Relaxed structures: In2AlBSb4

One point defect at a time was put into In2AlBSb4: B vacancy; In-on-Al antisite; In vacancy (site 1 of 2). The perfect cell has 32 atoms. Its lattice was held, and the atoms relaxed.

In2AlBSb4 (P1), relaxed in r2SCAN:
32
Lattice="-7.2571 -6.4789 -0.0398 -5.9679 2.1596 -7.4694 1.2891 -8.6385 -7.4297" pbc="T T T"
In -8.686 -10.797 -13.18
Sb -7.939 -8.637 -11.655
Al -5.339 -8.637 -11.164
Al -5.339 -4.318 -11.164
Sb -4.82 -10.797 -9.569
Sb -4.82 -6.478 -9.569
Sb -4.82 -2.159 -9.569
In -9.276 -8.643 -9.257
In -9.276 -4.323 -9.257
In -2.018 -6.483 -9.217
Sb -8.223 -10.801 -7.893
Sb -0.966 -8.642 -7.853
Sb -8.223 -6.482 -7.893
Sb -8.223 -2.163 -7.893
B -5.973 -10.798 -7.505
B -5.973 -6.478 -7.505
B -5.973 -2.159 -7.505
Sb -5.473 -12.955 -6.309
Sb -5.473 -8.636 -6.309
Sb -5.473 -4.316 -6.309
Sb -5.473 0.003 -6.309
In -9.975 -6.478 -5.751
In -2.718 -8.638 -5.711
In -2.718 -4.318 -5.711
Sb -1.971 -6.478 -4.186
Sb -9.228 -4.318 -4.225
Sb -1.971 -2.159 -4.186
Al -6.628 -8.637 -3.734
Al -6.628 -4.318 -3.734
Sb -6.109 -6.478 -2.139
In -3.308 -2.164 -1.788
B -7.262 -6.478 -0.075

A neutral B vacancy in In2AlBSb4 (P1), 32-atom cell, relaxed in r2SCAN:
31
Lattice="-7.2571 -6.4789 -0.0398 -5.9679 2.1596 -7.4694 1.2891 -8.6385 -7.4297" pbc="T T T"
In -8.641 -10.85 -13.072
Sb -7.991 -8.439 -11.878
Sb -8.148 -13.032 -11.402
Al -5.41 -4.295 -11.168
Al -5.454 -8.662 -11.123
Sb -4.929 -10.8 -9.554
Sb -4.866 -6.476 -9.583
Sb -4.897 -2.165 -9.575
In -9.163 -4.336 -9.459
In -9.32 -8.644 -9.427
In -2.096 -6.813 -8.777
Sb -8.353 -10.784 -7.886
Sb -8.334 -6.494 -7.912
Sb -8.297 -2.157 -7.922
Sb 0.847 -8.614 -7.551
B -6.082 -6.5 -7.553
B -6.101 -10.665 -7.515
B -6.042 -2.272 -7.499
In -2.695 -8.662 -6.451
Sb -5.572 -8.595 -6.374
Sb -5.568 -4.355 -6.34
Sb -5.44 -12.606 -6.199
Sb -5.471 -0.347 -6.175
In -9.963 -6.531 -5.665
In -2.798 -4.233 -5.6
Sb -1.981 -6.652 -4.486
Sb -2.105 -2.124 -3.89
Al -6.708 -8.686 -3.801
Al -6.776 -4.259 -3.814
Sb -5.977 -6.46 -2.47
In -3.421 -1.814 -1.363

A neutral B vacancy in In2AlBSb4 (P1), 32-atom cell, relaxed in PBEsol:
31
Lattice="-7.2217 -6.4213 -0.0418 -5.9412 2.1404 -7.4305 1.2805 -8.5618 -7.3886" pbc="T T T"
In -8.62 -10.744 -13.049
Sb -7.939 -8.383 -11.79
Sb -8.122 -12.901 -11.372
Al -5.393 -8.597 -11.057
Al -5.36 -4.274 -11.092
Sb -4.887 -10.712 -9.472
Sb -4.783 -6.436 -9.498
Sb -4.887 -2.144 -9.507
In -9.292 -8.573 -9.371
In -9.156 -4.288 -9.41
In -1.989 -6.837 -8.721
Sb -8.3 -10.706 -7.86
Sb -8.271 -6.434 -7.881
Sb -8.246 -2.112 -7.909
B -6.068 -10.558 -7.463
Sb 0.711 -8.487 -7.534
B -6.03 -6.436 -7.508
B -6.012 -2.264 -7.452
In -2.707 -8.611 -6.347
Sb -5.564 -8.509 -6.345
Sb -5.542 -4.33 -6.325
Sb -5.437 -12.468 -6.176
Sb -5.47 -0.351 -6.165
In -9.933 -6.474 -5.665
In -2.786 -4.207 -5.59
Sb -1.962 -6.605 -4.451
Sb -2.115 -2.109 -3.878
Al -6.689 -8.609 -3.782
Al -6.745 -4.207 -3.813
Sb -5.989 -6.391 -2.448
In -3.378 -1.726 -1.345

A neutral In-on-Al antisite in In2AlBSb4 (P1), 32-atom cell, relaxed in r2SCAN:
32
Lattice="-7.2571 -6.4789 -0.0398 -5.9679 2.1596 -7.4694 1.2891 -8.6385 -7.4297" pbc="T T T"
In -8.701 -10.768 -13.192
Sb -7.925 -8.635 -11.649
Al -5.326 -8.634 -11.158
Al -5.341 -4.319 -11.171
Sb -4.822 -6.476 -9.58
Sb -4.822 -2.163 -9.593
Sb -4.791 -10.72 -9.499
In -9.282 -8.634 -9.264
In -9.264 -4.339 -9.252
In -2.031 -6.478 -9.187
Sb -8.21 -10.784 -7.904
Sb -8.216 -6.488 -7.886
Sb -8.226 -2.175 -7.895
Sb -0.951 -8.638 -7.845
B -5.973 -10.765 -7.477
B -5.966 -6.484 -7.527
B -5.973 -2.17 -7.538
B -5.969 2.14 -7.471
Sb -5.43 -4.32 -6.408
Sb -5.48 -12.936 -6.306
Sb -5.469 -8.617 -6.293
Sb -5.486 -0.032 -6.305
In -9.995 -6.503 -5.768
In -2.711 -8.642 -5.709
In -2.697 -4.316 -5.725
Sb -1.976 -6.476 -4.189
Sb -9.366 -4.319 -4.249
Sb -1.975 -2.16 -4.183
In -6.621 -4.318 -3.756
Al -6.632 -8.643 -3.731
Sb -6.091 -6.557 -2.07
In -3.286 -2.158 -1.772

A neutral In-on-Al antisite in In2AlBSb4 (P1), 32-atom cell, relaxed in PBEsol:
32
Lattice="-7.2217 -6.4213 -0.0418 -5.9412 2.1404 -7.4305 1.2805 -8.5618 -7.3886" pbc="T T T"
In -8.672 -10.67 -13.132
Sb -7.888 -8.557 -11.585
Al -5.292 -8.557 -11.104
Al -5.309 -4.281 -11.115
Sb -4.807 -6.418 -9.513
Sb -4.808 -2.142 -9.527
Sb -4.775 -10.626 -9.436
In -9.25 -8.557 -9.214
In -9.23 -4.303 -9.205
In -2.033 -6.423 -9.133
Sb -8.159 -10.688 -7.864
Sb -0.935 -8.563 -7.802
Sb -8.166 -6.431 -7.842
Sb -8.175 -2.16 -7.849
B -5.932 -6.429 -7.475
B -5.939 -2.149 -7.488
B -5.938 -10.671 -7.427
B -5.934 2.127 -7.419
Sb -5.413 -4.281 -6.384
Sb -5.462 -12.82 -6.288
Sb -5.45 -8.539 -6.276
Sb -5.468 -0.029 -6.289
In -9.958 -6.448 -5.752
In -2.707 -8.567 -5.693
In -2.694 -4.279 -5.708
Sb -1.967 -6.419 -4.168
Sb -9.324 -4.281 -4.227
Sb -1.967 -2.142 -4.159
Al -6.592 -8.562 -3.718
In -6.588 -4.277 -3.741
Sb -6.068 -6.494 -2.048
In -3.276 -2.144 -1.761

A neutral In vacancy (site 1 of 2) in In2AlBSb4 (P1), 32-atom cell, relaxed in r2SCAN:
31
Lattice="-7.2571 -6.4789 -0.0398 -5.9679 2.1596 -7.4694 1.2891 -8.6385 -7.4297" pbc="T T T"
In -8.649 -10.924 -12.955
Sb -7.959 -8.553 -11.668
Al -5.35 -8.508 -11.109
Al -5.323 -4.444 -11.132
Sb -8.085 -12.954 -11.002
Sb -4.771 -10.767 -9.608
Sb -4.846 -2.198 -9.582
Sb -4.603 -6.475 -9.474
In -9.239 -4.307 -9.291
In -9.283 -8.719 -9.205
Sb -8.195 -11.169 -8.191
Sb -0.925 -8.282 -8.134
Sb -8.279 -6.478 -7.806
Sb -8.252 -2.14 -7.795
B -5.983 -10.85 -7.585
B -6.015 -6.489 -7.58
B -5.984 -2.153 -7.509
Sb -5.527 -8.674 -6.369
Sb -5.422 -12.989 -6.302
Sb -5.528 -4.327 -6.317
Sb -5.507 0.067 -6.295
In -2.72 -8.61 -5.931
In -2.709 -4.394 -5.908
In -9.999 -6.313 -5.551
Sb -1.954 -6.507 -4.256
Sb -1.978 -2.223 -4.258
Al -6.623 -8.664 -3.754
Al -6.682 -4.303 -3.708
Sb -6.07 -6.48 -2.173
In -3.251 -2.068 -1.768
B -7.265 -6.426 -0.125

A neutral In vacancy (site 1 of 2) in In2AlBSb4 (P1), 32-atom cell, relaxed in PBEsol:
31
Lattice="-7.2217 -6.4213 -0.0418 -5.9412 2.1404 -7.4305 1.2805 -8.5618 -7.3886" pbc="T T T"
In -8.598 -10.845 -12.891
Sb -7.917 -8.477 -11.589
Al -5.276 -4.421 -11.074
Al -5.304 -8.42 -11.048
Sb -8.104 -12.847 -10.91
Sb -4.77 -10.676 -9.548
Sb -4.83 -2.183 -9.522
Sb -4.523 -6.419 -9.388
In -9.202 -4.264 -9.249
In -9.247 -8.68 -9.134
Sb -8.156 -11.133 -8.14
Sb -0.918 -8.152 -8.09
Sb -8.219 -6.432 -7.783
Sb -8.205 -2.106 -7.761
B -5.957 -10.763 -7.531
B -5.967 -6.433 -7.534
B -5.949 -2.125 -7.467
Sb -5.517 -8.607 -6.352
Sb -5.39 -12.869 -6.281
Sb -5.516 -4.29 -6.299
Sb -5.487 0.072 -6.284
In -2.721 -8.555 -5.918
In -2.705 -4.343 -5.882
In -9.948 -6.225 -5.555
Sb -1.935 -6.462 -4.242
Sb -1.981 -2.186 -4.234
Al -6.591 -8.584 -3.738
Al -6.691 -4.264 -3.712
Sb -6.053 -6.412 -2.156
In -3.252 -2.019 -1.747
B -7.227 -6.365 -0.119
